Relaxed structures: ScTiP2

Hydrostatic pressure was applied to ScTiP2. The atoms and the lattice relaxed at each pressure.

ScTiP2 (R-3m), relaxed in BEEF-vdW (VASP):
{"group": "R-3m", "cell": {"a": 3.62, "c": 17.918}, "sites": [["P", "6c", 0, 0, 0.2454], ["Sc", "3a", 0, 0, 0], ["Ti", "3b", 0, 0, 0.5]]}

ScTiP2 (R-3m), relaxed in r2SCAN+D3(BJ) (our DFT code):
{"group": "R-3m", "cell": {"a": 3.598, "c": 17.805}, "sites": [["P", "6c", 0, 0, 0.2452], ["Sc", "3a", 0, 0, 0], ["Ti", "3b", 0, 0, 0.5]]}

ScTiP2 (R-3m), at 5 GPa, relaxed in r2SCAN (our DFT code):
{"group": "R-3m", "cell": {"a": 3.574, "c": 17.697}, "sites": [["P", "6c", 0, 0, 0.2453], ["Sc", "3a", 0, 0, 0], ["Ti", "3b", 0, 0, 0.5]]}

ScTiP2 (R-3m), at 5 GPa, relaxed in PBEsol (our DFT code):
{"group": "R-3m", "cell": {"a": 3.532, "c": 17.513}, "sites": [["P", "6c", 0, 0, 0.2454], ["Sc", "3a", 0, 0, 0], ["Ti", "3b", 0, 0, 0.5]]}

ScTiP2 (R-3m), at 5 GPa, relaxed in BEEF-vdW (VASP):
{"group": "R-3m", "cell": {"a": 3.571, "c": 17.686}, "sites": [["P", "6c", 0, 0, 0.2455], ["Sc", "3a", 0, 0, 0], ["Ti", "3b", 0, 0, 0.5]]}

ScTiP2 (R-3m), at 5 GPa, relaxed in r2SCAN+D3(BJ) (our DFT code):
{"group": "R-3m", "cell": {"a": 3.554, "c": 17.592}, "sites": [["P", "6c", 0, 0, 0.2454], ["Sc", "3a", 0, 0, 0], ["Ti", "3b", 0, 0, 0.5]]}

ScTiP2 (R-3m), at 5 GPa, relaxed in HSE06 (our DFT code):
{"group": "R-3m", "cell": {"a": 3.557, "c": 17.612}, "sites": [["P", "6c", 0, 0, 0.245], ["Sc", "3a", 0, 0, 0], ["Ti", "3b", 0, 0, 0.5]]}

ScTiP2 (R-3m), at 10 GPa, relaxed in r2SCAN (our DFT code):
{"group": "R-3m", "cell": {"a": 3.534, "c": 17.507}, "sites": [["P", "6c", 0, 0, 0.2454], ["Sc", "3a", 0, 0, 0], ["Ti", "3b", 0, 0, 0.5]]}

ScTiP2 (R-3m), at 10 GPa, relaxed in PBEsol (our DFT code):
{"group": "R-3m", "cell": {"a": 3.494, "c": 17.324}, "sites": [["P", "6c", 0, 0, 0.2455], ["Sc", "3a", 0, 0, 0], ["Ti", "3b", 0, 0, 0.5]]}

ScTiP2 (R-3m), at 10 GPa, relaxed in BEEF-vdW (VASP):
{"group": "R-3m", "cell": {"a": 3.529, "c": 17.487}, "sites": [["P", "6c", 0, 0, 0.2456], ["Sc", "3a", 0, 0, 0], ["Ti", "3b", 0, 0, 0.5]]}

ScTiP2 (R-3m), at 10 GPa, relaxed in r2SCAN+D3(BJ) (our DFT code):
{"group": "R-3m", "cell": {"a": 3.515, "c": 17.408}, "sites": [["P", "6c", 0, 0, 0.2455], ["Sc", "3a", 0, 0, 0], ["Ti", "3b", 0, 0, 0.5]]}

ScTiP2 (R-3m), at 10 GPa, relaxed in HSE06 (our DFT code):
{"group": "R-3m", "cell": {"a": 3.519, "c": 17.423}, "sites": [["P", "6c", 0, 0, 0.2452], ["Sc", "3a", 0, 0, 0], ["Ti", "3b", 0, 0, 0.5]]}

ScTiP2 (R-3m), at 15 GPa, relaxed in r2SCAN (our DFT code):
{"group": "R-3m", "cell": {"a": 3.499, "c": 17.338}, "sites": [["P", "6c", 0, 0, 0.2455], ["Sc", "3a", 0, 0, 0], ["Ti", "3b", 0, 0, 0.5]]}

ScTiP2 (R-3m), at 15 GPa, relaxed in PBEsol (our DFT code):
{"group": "R-3m", "cell": {"a": 3.46, "c": 17.162}, "sites": [["P", "6c", 0, 0, 0.2457], ["Sc", "3a", 0, 0, 0], ["Ti", "3b", 0, 0, 0.5]]}

ScTiP2 (R-3m), at 15 GPa, relaxed in BEEF-vdW (VASP):
{"group": "R-3m", "cell": {"a": 3.493, "c": 17.314}, "sites": [["P", "6c", 0, 0, 0.2457], ["Sc", "3a", 0, 0, 0], ["Ti", "3b", 0, 0, 0.5]]}

ScTiP2 (R-3m), at 15 GPa, relaxed in r2SCAN+D3(BJ) (our DFT code):
{"group": "R-3m", "cell": {"a": 3.481, "c": 17.243}, "sites": [["P", "6c", 0, 0, 0.2456], ["Sc", "3a", 0, 0, 0], ["Ti", "3b", 0, 0, 0.5]]}

ScTiP2 (R-3m), at 15 GPa, relaxed in HSE06 (our DFT code):
{"group": "R-3m", "cell": {"a": 3.484, "c": 17.26}, "sites": [["P", "6c", 0, 0, 0.2453], ["Sc", "3a", 0, 0, 0], ["Ti", "3b", 0, 0, 0.5]]}

ScTiP2 (R-3m), at 20 GPa, relaxed in r2SCAN (our DFT code):
{"group": "R-3m", "cell": {"a": 3.467, "c": 17.187}, "sites": [["P", "6c", 0, 0, 0.2456], ["Sc", "3a", 0, 0, 0], ["Ti", "3b", 0, 0, 0.5]]}

ScTiP2 (R-3m), at 20 GPa, relaxed in PBEsol (our DFT code):
{"group": "R-3m", "cell": {"a": 3.43, "c": 17.01}, "sites": [["P", "6c", 0, 0, 0.2457], ["Sc", "3a", 0, 0, 0], ["Ti", "3b", 0, 0, 0.5]]}

ScTiP2 (R-3m), at 20 GPa, relaxed in BEEF-vdW (VASP):
{"group": "R-3m", "cell": {"a": 3.46, "c": 17.159}, "sites": [["P", "6c", 0, 0, 0.2457], ["Sc", "3a", 0, 0, 0], ["Ti", "3b", 0, 0, 0.5]]}

ScTiP2 (R-3m), at 20 GPa, relaxed in r2SCAN+D3(BJ) (our DFT code):
{"group": "R-3m", "cell": {"a": 3.45, "c": 17.097}, "sites": [["P", "6c", 0, 0, 0.2457], ["Sc", "3a", 0, 0, 0], ["Ti", "3b", 0, 0, 0.5]]}

ScTiP2 (R-3m), at 20 GPa, relaxed in HSE06 (our DFT code):
{"group": "R-3m", "cell": {"a": 3.454, "c": 17.108}, "sites": [["P", "6c", 0, 0, 0.2454], ["Sc", "3a", 0, 0, 0], ["Ti", "3b", 0, 0, 0.5]]}

ScTiP2 (R-3m), at 20 GPa, relaxed in LDA (CP2K):
{"group": "R-3m", "cell": {"a": 3.408, "c": 16.895}, "sites": [["P", "6c", 0, 0, 0.2458], ["Sc", "3a", 0, 0, 0], ["Ti", "3b", 0, 0, 0.5]]}
